Monoclinic LiAgFeO2 from first principles

The starting structure is that of Ag2PbO2 (C2/c), with Pb replaced by Fe, and the Ag on one of its sites replaced by Li.

VASP relaxed the atoms and the lattice in PBE+U, with PBE PAW potentials (Li_sv, O, Fe_pv, Ag), a 520 eV cutoff, Gaussian smearing of 0.05 eV, U = 5.3 eV on Fe d and 5×5×7 k-points along the computed cell's own vectors. r2SCAN was run once at that geometry, with no U, from the same starting spins. The spins are collinear and spin–orbit coupling is left out, so no moment has an orbital part. An atom's moment is the part within a sphere round it, so the atoms' moments needn't add up to the cell's. In a test, such moments on V to Ni lay typically 0.2 to 0.4 μB from measured ordered moments. In a test, a search of spin orders like the one below ended with antiparallel spins for three in four known antiferromagnets, and with parallel ones for seven in eight ferromagnets.

Computing times, on virtual CPUs of a shared Intel Xeon server
Method | k-points | Work | Runs | Total CPU time
PBE+U (VASP) | 5×5×7 | 1 cell of 10 atoms, relaxed | 9 | 2.8 h
r2SCAN (VASP) | 5×5×7 | 1 cell of 10 atoms, fixed geometry | 1 | 35 min
A total includes any relaxation, mostly from another method's geometry, and further runs for band edges, spin states, other properties or references, whose cells and meshes can differ.

The atoms moved far, or the cell changed much in shape, as it relaxed. So its bonds may not be those of the starting structure. The PBE+U formation energy is against the pure elements, each relaxed by the same method but with no U on Fe. It includes the fitted corrections of Wang et al. (2021) that the Materials Project uses: −0.687 eV for each O and −2.256 eV for each Fe. In a test on known compounds, such values lay typically 0.05 eV per atom from measured enthalpies, and over 0.18 in one case of ten. It doesn't show whether the crystal is stable against other compounds.

The crystal is monoclinic (C2/c). Its 10-atom cell in extended XYZ format, in Å:
10
Lattice="5.099 -4.8552 0.0404 5.099 4.8552 0.0404 -4.6684 0 3.0888" pbc="T T T"
Li 5.099 0 0.04
Li 2.765 0 1.585
O 4.774 0.424 1.99
O 0.756 -0.424 1.18
O -1.578 0.424 2.724
O 7.108 -0.424 0.446
Fe 1.598 4.711 2.357
Fe 3.932 -4.711 0.813
Ag 2.549 2.428 0.02
Ag 0.215 -2.428 1.565

Spin moments in μB, in the same order of atoms:
PBE+U: 0.00 0.00 0.01 −0.01 0.01 −0.01 3.71 −3.71 0.00 0.00
r2SCAN: 0.00 0.00 0.01 −0.01 0.01 −0.01 3.62 −3.62 0.00 0.00

Net spin moment of the 10-atom cell: PBE+U gives 0.00 μB, r2SCAN gives 0.00 μB
Formation energy: PBE+U gives −1.294 eV/atom
Volume: PBE+U gives 15.48 Å³ per atom

In PBE+U the state given has antiparallel spins that cancel, and a gap at the computed k-points. Its spins started with sizes of 5 μB on Fe. The crystal was first relaxed from a start with parallel spins, and two other patterns of signs were then tried at that geometry. The lower lay 12 meV per atom of Fe below the first state, so it was relaxed in its turn and is the one given. The first had parallel spins, with a net moment of 8.00 μB for this cell. An order that wasn't tried may lie lower. The relaxation kept the symmetry of the atoms and their starting spins. Any distortions of under 0.02 Å were then averaged out.